Relaxed structures: Pd3Pb2S2

A uniaxial stress strained Pd3Pb2S2 along [11-20]. Positive strain is tensile. Indices refer to the conventional cell of the ordered crystal (R-3m). The atoms and the rest of the lattice relaxed, so that the only stress is the imposed one.

Pd3Pb2S2 (R-3m), -2% uniaxial strain along [11-20], relaxed in PBEsol (VASP):
{"group": "C2/m", "cell": {"a": 9.88, "b": 5.821, "c": 5.781, "beta": 122.72}, "sites": [["Pb", "2a", 0, 0, 0], ["Pb", "2d", 0, 0.5, 0.5], ["Pd", "2c", 0, 0, 0.5], ["Pd", "4e", 0.25, 0.25, 0], ["S", "4i", 0.2203, 0.5, 0.2854]]}

Pd3Pb2S2 (R-3m), -1% uniaxial strain along [11-20], relaxed in PBEsol (VASP):
{"group": "C2/m", "cell": {"a": 9.855, "b": 5.88, "c": 5.762, "beta": 122.81}, "sites": [["Pb", "2a", 0, 0, 0], ["Pb", "2d", 0, 0.5, 0.5], ["Pd", "2c", 0, 0, 0.5], ["Pd", "4e", 0.25, 0.25, 0], ["S", "4i", 0.2196, 0.5, 0.2834]]}

Pd3Pb2S2 (R-3m), +1% uniaxial strain along [11-20], relaxed in PBEsol (VASP):
{"group": "C2/m", "cell": {"a": 9.809, "b": 5.999, "c": 5.726, "beta": 123.07}, "sites": [["Pb", "2a", 0, 0, 0], ["Pb", "2d", 0, 0.5, 0.5], ["Pd", "2c", 0, 0, 0.5], ["Pd", "4e", 0.25, 0.25, 0], ["S", "4i", 0.2179, 0.5, 0.2787]]}

Pd3Pb2S2 (R-3m), +2% uniaxial strain along [11-20], relaxed in PBEsol (VASP):
{"group": "C2/m", "cell": {"a": 9.787, "b": 6.058, "c": 5.706, "beta": 123.16}, "sites": [["Pb", "2a", 0, 0, 0], ["Pb", "2d", 0, 0.5, 0.5], ["Pd", "2c", 0, 0, 0.5], ["Pd", "4e", 0.25, 0.25, 0], ["S", "4i", 0.2172, 0.5, 0.2766]]}

Pd3Pb2S2 (R-3m), +2% uniaxial strain along [11-20], other dimensions held, relaxed in PBEsol (VASP):
{"group": "C2/m", "cell": {"a": 9.832, "b": 6.058, "c": 5.744, "beta": 122.93}, "sites": [["Pb", "2a", 0, 0, 0], ["Pb", "2d", 0, 0.5, 0.5], ["Pd", "2c", 0, 0, 0.5], ["Pd", "4e", 0.25, 0.25, 0], ["S", "4i", 0.2188, 0.5, 0.2768]]}
